Relaxed structures: Ru4CoAl5

Films of Ru4CoAl5 were cut with (110) or (101) faces. Each has the bulk's composition, and bare surfaces. Indices refer to the conventional cell of the ordered crystal (P4/mmm). On the cubic axes of the simpler crystal in which Co and Ru aren't told apart, (110) is of the type {110} and (101) is of the type {510}. The in-plane lattice was held at the bulk's, and all atoms relaxed.

Ru4CoAl5 (P4/mmm), relaxed in N12 (VASP):
{"group": "P4/mmm", "cell": {"a": 2.945, "c": 14.732}, "sites": [["Al", "1d", 0.5, 0.5, 0.5], ["Al", "2h", 0.5, 0.5, 0.0942], ["Al", "2h", 0.5, 0.5, 0.2965], ["Co", "1a", 0, 0, 0], ["Ru", "2g", 0, 0, 0.1946], ["Ru", "2g", 0, 0, 0.3983]]}

The (110) surface of Ru4CoAl5 (P4/mmm), 8.3 Å film, relaxed in r2SCAN (our DFT code):
40
Lattice="14.7673 0 0 0 4.1826 0 0 0 19.262" pbc="T T F"
Al 4.39 0 6.495
Al 7.384 0 6.497
Al 10.377 0 6.495
Ru 2.872 2.091 6.485
Ru 5.892 2.091 6.475
Ru 8.875 2.091 6.475
Ru 11.896 2.091 6.485
Al 1.4 0 6.55
Al 13.367 0 6.55
Co 0 2.091 6.681
Co 0 0 8.632
Ru 2.889 0 8.6
Ru 5.889 0 8.595
Ru 8.878 0 8.595
Ru 11.878 0 8.6
Al 1.435 2.091 8.599
Al 4.39 2.091 8.565
Al 7.384 2.091 8.574
Al 10.377 2.091 8.565
Al 13.333 2.091 8.599
Co 0 2.091 10.63
Al 1.435 0 10.663
Al 4.39 0 10.697
Al 7.384 0 10.688
Al 10.377 0 10.697
Al 13.333 0 10.663
Ru 2.889 2.091 10.662
Ru 5.889 2.091 10.667
Ru 8.878 2.091 10.667
Ru 11.878 2.091 10.662
Co 0 0 12.581
Al 1.4 2.091 12.712
Al 13.367 2.091 12.712
Ru 2.872 0 12.777
Ru 5.892 0 12.787
Ru 8.875 0 12.787
Ru 11.896 0 12.777
Al 4.39 2.091 12.767
Al 7.384 2.091 12.765
Al 10.377 2.091 12.767

The (110) surface of Ru4CoAl5 (P4/mmm), 8.3 Å film, relaxed in PBEsol (our DFT code):
40
Lattice="14.7383 0 0 0 4.1747 0 0 0 19.262" pbc="T T F"
Al 1.386 0 6.524
Al 4.378 0 6.474
Al 7.369 0 6.476
Al 10.36 0 6.474
Al 13.352 0 6.524
Ru 2.867 2.087 6.521
Ru 5.878 2.087 6.504
Ru 8.86 2.087 6.504
Ru 11.871 2.087 6.521
Co 0 2.087 6.682
Co 0 0 8.623
Ru 2.883 0 8.596
Ru 5.879 0 8.591
Ru 8.859 0 8.591
Ru 11.856 0 8.596
Al 1.415 2.087 8.612
Al 4.383 2.087 8.583
Al 7.369 2.087 8.586
Al 10.355 2.087 8.583
Al 13.324 2.087 8.612
Al 1.415 0 10.65
Al 13.324 0 10.65
Co 0 2.087 10.639
Al 4.383 0 10.679
Al 7.369 0 10.676
Al 10.355 0 10.679
Ru 2.883 2.087 10.666
Ru 5.879 2.087 10.671
Ru 8.859 2.087 10.671
Ru 11.856 2.087 10.666
Co 0 0 12.58
Ru 2.867 0 12.741
Ru 11.871 0 12.741
Al 1.386 2.087 12.738
Al 13.352 2.087 12.738
Ru 5.878 0 12.758
Ru 8.86 0 12.758
Al 4.378 2.087 12.788
Al 7.369 2.087 12.786
Al 10.36 2.087 12.788

The (110) surface of Ru4CoAl5 (P4/mmm), 8.3 Å film, relaxed in N12 (VASP):
40
Lattice="14.7309 0 0 0 4.1645 0 0 0 19.262" pbc="T T F"
Al 4.381 0 6.522
Al 7.365 0 6.526
Al 10.35 0 6.522
Ru 2.872 2.082 6.492
Ru 5.877 2.082 6.473
Ru 8.854 2.082 6.473
Ru 11.858 2.082 6.492
Al 1.39 0 6.579
Al 13.341 0 6.579
Co 0 2.082 6.671
Co 0 0 8.639
Ru 2.888 0 8.609
Ru 5.877 0 8.607
Ru 8.854 0 8.607
Ru 11.843 0 8.609
Al 1.415 2.082 8.598
Al 4.382 2.082 8.558
Al 7.365 2.082 8.562
Al 10.349 2.082 8.558
Al 13.316 2.082 8.598
Co 0 2.082 10.623
Al 1.415 0 10.664
Al 4.382 0 10.704
Al 7.365 0 10.7
Al 10.349 0 10.704
Al 13.316 0 10.664
Ru 2.888 2.082 10.653
Ru 5.877 2.082 10.655
Ru 8.854 2.082 10.655
Ru 11.843 2.082 10.653
Co 0 0 12.591
Al 1.39 2.082 12.683
Al 4.381 2.082 12.74
Al 7.365 2.082 12.736
Al 10.35 2.082 12.74
Al 13.341 2.082 12.683
Ru 2.872 0 12.77
Ru 5.877 0 12.789
Ru 8.854 0 12.789
Ru 11.858 0 12.77

The (101) surface of Ru4CoAl5 (P4/mmm), 11.6 Å film, relaxed in r2SCAN (our DFT code):
40
Lattice="15.0606 0 0 0 2.9575 0 0 0 24.0293" pbc="T T F"
Ru 9.028 0 6.622
Al 0.741 1.479 6.712
Ru 11.637 0 7.237
Al 3.955 1.479 7.195
Al 7.132 1.479 7.668
Co 14.248 0 7.768
Ru 2.182 0 8.083
Al 9.936 1.479 8.423
Ru 5.272 0 8.645
Al 12.739 1.479 8.98
Al 0.446 1.479 9.384
Ru 8.157 0 9.453
Al 3.46 1.479 9.902
Ru 11.067 0 10.12
Al 6.376 1.479 10.537
Co 13.877 0 10.609
Ru 1.663 0 11.044
Al 9.284 1.479 11.253
Ru 4.633 0 11.674
Al 12.218 1.479 11.809
Al 14.999 1.479 12.22
Ru 7.524 0 12.356
Al 2.872 1.479 12.776
Ru 10.493 0 12.985
Co 13.34 0 13.42
Al 5.781 1.479 13.492
Ru 1.09 0 13.91
Al 8.696 1.479 14.128
Ru 4 0 14.577
Al 11.711 1.479 14.645
Al 14.478 1.479 15.049
Ru 6.884 0 15.384
Al 2.22 1.479 15.606
Ru 9.975 0 15.946
Co 12.969 0 16.262
Al 5.024 1.479 16.361
Ru 0.52 0 16.792
Al 8.201 1.479 16.835
Al 11.416 1.479 17.317
Ru 3.128 0 17.407

The (101) surface of Ru4CoAl5 (P4/mmm), 11.6 Å film, relaxed in PBEsol (our DFT code):
40
Lattice="15.031 0 0 0 2.9519 0 0 0 24.0293" pbc="T T F"
Ru 9.019 0 6.647
Al 0.742 1.476 6.717
Al 3.95 1.476 7.196
Ru 11.636 0 7.257
Al 7.104 1.476 7.639
Co 14.21 0 7.757
Ru 2.179 0 8.104
Al 9.928 1.476 8.425
Ru 5.264 0 8.661
Al 12.729 1.476 8.991
Ru 8.139 0 9.441
Al 0.444 1.476 9.387
Al 3.457 1.476 9.91
Ru 11.045 0 10.122
Al 6.36 1.476 10.537
Co 13.851 0 10.614
Ru 1.663 0 11.053
Al 9.264 1.476 11.245
Ru 4.624 0 11.685
Al 12.198 1.476 11.81
Al 14.965 1.476 12.219
Ru 7.509 0 12.344
Al 2.869 1.476 12.784
Ru 10.469 0 12.977
Co 13.313 0 13.416
Al 5.772 1.476 13.492
Ru 1.087 0 13.907
Al 8.675 1.476 14.119
Ru 3.994 0 14.588
Al 11.688 1.476 14.642
Al 14.434 1.476 15.039
Ru 6.869 0 15.368
Al 2.204 1.476 15.604
Ru 9.954 0 15.925
Co 12.953 0 16.272
Al 5.029 1.476 16.391
Ru 0.496 0 16.772
Al 8.183 1.476 16.834
Al 11.39 1.476 17.313
Ru 3.114 0 17.382

The (101) surface of Ru4CoAl5 (P4/mmm), 11.6 Å film, relaxed in N12 (VASP):
40
Lattice="15.0224 0 0 0 2.9448 0 0 0 24.0293" pbc="T T F"
Ru 8.975 0 6.627
Al 0.775 1.472 6.738
Ru 11.59 0 7.229
Al 3.94 1.472 7.208
Al 7.095 1.472 7.676
Co 14.237 0 7.777
Ru 2.185 0 8.138
Al 9.901 1.472 8.41
Ru 5.253 0 8.669
Al 12.714 1.472 8.972
Al 0.413 1.472 9.402
Ru 8.134 0 9.459
Al 3.475 1.472 9.924
Ru 11.031 0 10.109
Al 6.352 1.472 10.534
Co 13.83 0 10.616
Ru 1.666 0 11.049
Al 9.267 1.472 11.25
Ru 4.626 0 11.688
Al 12.195 1.472 11.805
Al 14.953 1.472 12.224
Ru 7.5 0 12.341
Al 2.859 1.472 12.779
Ru 10.46 0 12.98
Co 13.318 0 13.414
Al 5.774 1.472 13.495
Ru 1.094 0 13.921
Al 8.651 1.472 14.105
Ru 3.991 0 14.57
Al 11.713 1.472 14.628
Al 14.434 1.472 15.057
Ru 6.873 0 15.36
Al 2.224 1.472 15.619
Ru 9.94 0 15.891
Co 12.911 0 16.252
Al 5.031 1.472 16.353
Ru 0.536 0 16.8
Al 8.186 1.472 16.822
Al 11.35 1.472 17.291
Ru 3.151 0 17.402
